Relaxed structures: CoCu4Al5

Films of CoCu4Al5 with (100) faces were cut to different thicknesses. Each has the bulk's composition, and bare surfaces. Indices refer to the conventional cell of the ordered crystal (C2/m). The in-plane lattice was held at the bulk's, and all atoms relaxed.

The (100) surface of CoCu4Al5 (C2/m), 5.0 Å film, relaxed in r2SCAN:
10
Lattice="6.6914 0 0 0 3.9973 0 0 0 17.7813" pbc="T T F"
Cu 6.58 0 6.623
Al 1.354 1.999 7.459
Cu 5.503 1.999 7.715
Al 3.952 0 7.79
Al 6.588 0 8.891
Co 3.242 1.999 8.891
Al 2.533 0 9.991
Cu 0.982 1.999 10.066
Al 5.13 1.999 10.322
Cu 6.596 0 11.158

The (100) surface of CoCu4Al5 (C2/m), 5.0 Å film, relaxed in PBEsol:
10
Lattice="6.6679 0 0 0 3.9898 0 0 0 17.7813" pbc="T T F"
Cu 6.566 0 6.625
Al 1.362 1.995 7.436
Cu 5.476 1.995 7.714
Al 3.91 0 7.751
Al 6.565 0 8.891
Co 3.231 1.995 8.891
Al 2.552 0 10.03
Cu 0.986 1.995 10.067
Al 5.1 1.995 10.346
Cu 6.564 0 11.156

The (100) surface of CoCu4Al5 (C2/m), 10.0 Å film, relaxed in r2SCAN:
20
Lattice="6.6914 0 0 0 3.9973 0 0 0 22.7807" pbc="T T F"
Cu 6.61 0 6.627
Al 1.375 1.999 7.388
Al 3.977 0 7.806
Cu 5.527 1.999 7.751
Co 3.246 1.999 8.837
Al 6.654 0 8.921
Cu 0.987 1.999 10.026
Al 2.582 0 10.072
Al 5.188 1.999 10.322
Cu 6.666 0 11.315
Cu 3.062 1.999 11.466
Al 4.539 0 12.459
Al 0.454 1.999 12.709
Cu 2.049 0 12.755
Co 6.481 0 13.943
Al 3.073 1.999 13.86
Cu 4.201 0 15.03
Al 5.751 1.999 14.975
Al 1.661 0 15.393
Cu 3.117 1.999 16.154

The (100) surface of CoCu4Al5 (C2/m), 10.0 Å film, relaxed in PBEsol:
20
Lattice="6.6679 0 0 0 3.9898 0 0 0 22.7807" pbc="T T F"
Cu 6.587 0 6.627
Al 1.376 1.995 7.375
Cu 5.502 1.995 7.738
Al 3.94 0 7.773
Co 3.237 1.995 8.842
Al 6.621 0 8.921
Cu 0.985 1.995 10.025
Al 2.582 0 10.074
Al 5.166 1.995 10.32
Cu 6.649 0 11.31
Cu 3.044 1.995 11.471
Al 4.527 0 12.46
Al 0.444 1.995 12.706
Cu 2.041 0 12.756
Co 6.456 0 13.939
Al 3.072 1.995 13.86
Cu 4.192 0 15.043
Al 5.753 1.995 15.007
Al 1.649 0 15.406
Cu 3.106 1.995 16.154

The (100) surface of CoCu4Al5 (C2/m), 15.0 Å film, relaxed in r2SCAN:
30
Lattice="6.6914 0 0 0 3.9973 0 0 0 27.7802" pbc="T T F"
Cu 6.589 0 6.626
Al 1.369 1.999 7.388
Cu 5.526 1.999 7.748
Al 3.976 0 7.803
Co 3.242 1.999 8.836
Al 6.662 0 8.922
Cu 0.996 1.999 10.029
Al 2.582 0 10.08
Al 5.196 1.999 10.314
Cu 6.673 0 11.308
Cu 3.075 1.999 11.487
Al 4.552 0 12.432
Al 0.463 1.999 12.713
Cu 2.057 0 12.752
Co 6.485 0 13.89
Al 3.139 1.999 13.89
Cu 4.221 0 15.029
Al 5.815 1.999 15.067
Al 1.727 0 15.348
Cu 3.203 1.999 16.293
Cu 6.297 0 16.472
Al 1.082 1.999 17.467
Al 3.697 0 17.7
Cu 5.283 1.999 17.751
Al 6.308 0 18.858
Co 3.036 1.999 18.944
Al 2.302 0 19.978
Cu 0.752 1.999 20.032
Al 4.909 1.999 20.392
Cu 6.381 0 21.154

The (100) surface of CoCu4Al5 (C2/m), 15.0 Å film, relaxed in PBEsol:
30
Lattice="6.6679 0 0 0 3.9898 0 0 0 27.7802" pbc="T T F"
Cu 6.562 0 6.628
Al 1.37 1.995 7.374
Cu 5.501 1.995 7.736
Al 3.944 0 7.772
Co 3.232 1.995 8.84
Al 6.635 0 8.923
Cu 0.995 1.995 10.03
Al 2.585 0 10.082
Al 5.173 1.995 10.311
Cu 6.657 0 11.304
Cu 3.059 1.995 11.491
Al 4.54 0 12.433
Cu 2.05 0 12.746
Al 0.451 1.995 12.708
Co 6.462 0 13.89
Al 3.128 1.995 13.89
Cu 4.207 0 15.035
Al 5.805 1.995 15.072
Al 1.716 0 15.347
Cu 3.198 1.995 16.289
Cu 6.268 0 16.476
Al 1.083 1.995 17.469
Al 3.672 0 17.698
Cu 5.262 1.995 17.75
Al 6.289 0 18.857
Co 3.024 1.995 18.941
Al 2.312 0 20.008
Cu 0.755 1.995 20.044
Al 4.886 1.995 20.406
Cu 6.362 0 21.153

The (100) surface of CoCu4Al5 (C2/m), 20.0 Å film, relaxed in r2SCAN:
40
Lattice="6.6914 0 0 0 3.9973 0 0 0 32.7797" pbc="T T F"
Cu 6.587 0 6.631
Al 1.368 1.999 7.393
Al 3.969 0 7.803
Cu 5.524 1.999 7.753
Co 3.241 1.999 8.835
Al 6.657 0 8.929
Cu 0.995 1.999 10.033
Al 2.582 0 10.084
Al 5.192 1.999 10.32
Cu 6.671 0 11.314
Cu 3.071 1.999 11.487
Al 4.546 0 12.431
Cu 2.055 0 12.747
Al 0.46 1.999 12.726
Co 6.48 0 13.902
Al 3.153 1.999 13.887
Cu 4.231 0 15.028
Al 5.812 1.999 15.086
Al 1.736 0 15.34
Cu 3.207 1.999 16.282
Cu 6.314 0 16.497
Al 1.094 1.999 17.44
Al 3.709 0 17.693
Cu 5.29 1.999 17.751
Al 6.367 0 18.892
Co 3.041 1.999 18.878
Cu 0.775 1.999 20.032
Al 2.369 0 20.054
Al 4.974 1.999 20.349
Cu 6.45 0 21.292
Cu 2.85 1.999 21.466
Al 4.328 0 22.46
Cu 1.835 0 22.746
Al 0.248 1.999 22.696
Co 6.279 0 23.945
Al 2.864 1.999 23.851
Cu 3.997 0 25.027
Al 5.551 1.999 24.977
Al 1.461 0 25.387
Cu 2.934 1.999 26.148

The (100) surface of CoCu4Al5 (C2/m), 20.0 Å film, relaxed in PBEsol:
40
Lattice="6.6679 0 0 0 3.9898 0 0 0 32.7797" pbc="T T F"
Cu 6.572 0 6.627
Al 1.378 1.995 7.374
Cu 5.506 1.995 7.736
Al 3.944 0 7.768
Co 3.237 1.995 8.835
Al 6.637 0 8.924
Cu 1 1.995 10.031
Al 2.592 0 10.084
Al 5.176 1.995 10.313
Cu 6.66 0 11.306
Cu 3.06 1.995 11.489
Al 4.539 0 12.431
Cu 2.052 0 12.741
Al 0.454 1.995 12.717
Co 6.46 0 13.898
Al 3.146 1.995 13.886
Cu 4.218 0 15.033
Al 5.806 1.995 15.089
Al 1.726 0 15.337
Cu 3.204 1.995 16.28
Cu 6.284 0 16.5
Al 1.093 1.995 17.443
Al 3.681 0 17.691
Cu 5.269 1.995 17.746
Al 6.341 0 18.894
Co 3.027 1.995 18.882
Cu 0.767 1.995 20.039
Al 2.365 0 20.062
Al 4.948 1.995 20.349
Cu 6.427 0 21.29
Cu 2.827 1.995 21.474
Al 4.311 0 22.467
Cu 1.82 0 22.749
Al 0.227 1.995 22.696
Co 6.25 0 23.944
Al 2.851 1.995 23.855
Cu 3.981 0 25.044
Al 5.543 1.995 25.012
Al 1.442 0 25.406
Cu 2.915 1.995 26.153
